Computed properties of Ru2As3P (Pm)

The starting structure is a calculated one from the Open Quantum Materials Database.

Method
Structure relaxed by HSE06 in the program VASP. Relaxed separately: r2SCAN (VASP) and the machine-learned potential PET-OMAD-S.

Computing times, on virtual CPUs of a shared Intel Xeon server
Method | k-points | One run
HSE06 (VASP) | 3×5×3 | not given
r2SCAN (VASP) | 5×8×4 | not given
GLLB-SC (GPAW) | 5×8×4 | 55 s on 2 CPUs
TASK (GPAW) | 5×8×4 | 1.7 min on 2 CPUs
r2SCAN0 (VASP) | 3×5×2 | not given
PET-OMAD-S | n/a | under 1 s on 1 CPU
One run is the wall time to compute the 6-atom cell from scratch, at fixed geometry with those k-points, plus any analysis of its bands, orbitals and charges, which differs between methods. Semilocal runs correct the energies, forces and stresses of HSE06 (VASP) for a coarse k-mesh, and a single run's time leaves them out.

The formation energy's elemental references include orthorhombic P. The HSE06 k-mesh is coarse, which can put its gap about 0.05 eV off.

Structure
data_Ru2As3P
_symmetry_space_group_name_H-M 'Pm'
_symmetry_Int_Tables_number 6
_cell_length_a 5.325
_cell_length_b 2.938
_cell_length_c 6.101
_cell_angle_alpha 90
_cell_angle_beta 90.86
_cell_angle_gamma 90
loop_
_atom_site_label
_atom_site_fract_x
_atom_site_fract_y
_atom_site_fract_z
P1 0.6858 0.5 0.8727
As1 0.8434 0 0.3716
As2 0.1839 0 0.6394
As3 0.3521 0.5 0.1318
Ru1 0.0012 0 0.0003
Ru2 0.5184 0.5 0.5142

Properties
Property | HSE06 | r2SCAN | PET-OMAD-S
Band gap (eV) | 0.85 | 0.47 | n/a
Formation energy (eV/atom) | −0.659 | −0.507 | −0.468
Volume per atom (Å³) | 15.90 | 16.28 | 16.02
Bulk modulus (GPa) | n/a | n/a | 159
Harmonic-mean electron mass (m_e) | n/a | 0.717 | n/a
Harmonic-mean hole mass (m_e) | n/a | 0.27 | n/a

In HSE06 the gap is indirect. r2SCAN0 typically makes a semiconductor's gap 0.7 eV too wide. The hybrid r2SCAN0 in the program VASP disagrees on the band gap, giving 1.74 eV.

Stability
At 0 K, PBEsol in the program GPAW finds no imaginary vibration at the zone centre.